Relaxed structures: PtP2

One point defect at a time was put into PtP2: P vacancy; Pt vacancy; Li interstitial. The perfect cell has 24 atoms. Its lattice was held, and the atoms relaxed.

A neutral P vacancy in PtP2 (Pa-3), 24-atom cell, spin-polarized, relaxed in PBEsol (GPAW):
{"group": "R3", "cell": {"a": 8.063, "c": 19.751}, "sites": [["P", "3a", 0, 0, 0.2931], ["P", "3a", 0, 0, 0.6948], ["P", "3a", 0, 0, 0.8063], ["P", "9b", 0.0168, 0.2597, 0.5651], ["P", "9b", 0.0193, 0.258, 0.0668], ["P", "9b", 0.0942, 0.6844, 0.1019], ["P", "9b", 0.0943, 0.6869, 0.6024], ["Pt", "3a", 0, 0, 0.001], ["Pt", "3a", 0, 0, 0.5007], ["Pt", "9b", 0.0013, 0.5, 0], ["Pt", "9b", 0.0077, 0.5051, 0.5002]]}

A neutral Pt vacancy in PtP2 (Pa-3), 24-atom cell, relaxed in PBEsol (GPAW):
{"group": "R-3", "cell": {"a": 8.063, "c": 19.751}, "sites": [["P", "6c", 0, 0, 0.1948], ["P", "6c", 0, 0, 0.3052], ["P", "18f", 0.0157, 0.2499, 0.0613], ["P", "18f", 0.0236, 0.2633, 0.5656], ["Pt", "3b", 0, 0, 0.5], ["Pt", "9d", 0, 0.5, 0.5], ["Pt", "9e", 0, 0.5, 0]]}

A neutral Li interstitial in PtP2 (Pa-3), 24-atom cell, relaxed in PBEsol (GPAW):
{"group": "R3", "cell": {"a": 8.063, "c": 19.751}, "sites": [["Li", "3a", 0, 0, 0.1056], ["P", "3a", 0, 0, 0.2078], ["P", "3a", 0, 0, 0.3147], ["P", "3a", 0, 0, 0.6917], ["P", "3a", 0, 0, 0.8031], ["P", "9b", 0.0169, 0.76, 0.5613], ["P", "9b", 0.0188, 0.7514, 0.0598], ["P", "9b", 0.0916, 0.4049, 0.0992], ["P", "9b", 0.0927, 0.4062, 0.5977], ["Pt", "3a", 0, 0, 0.4963], ["Pt", "3a", 0, 0, 0.9919], ["Pt", "9b", 0.1652, 0.3382, 0.3305], ["Pt", "9b", 0.1666, 0.8316, 0.8312]]}
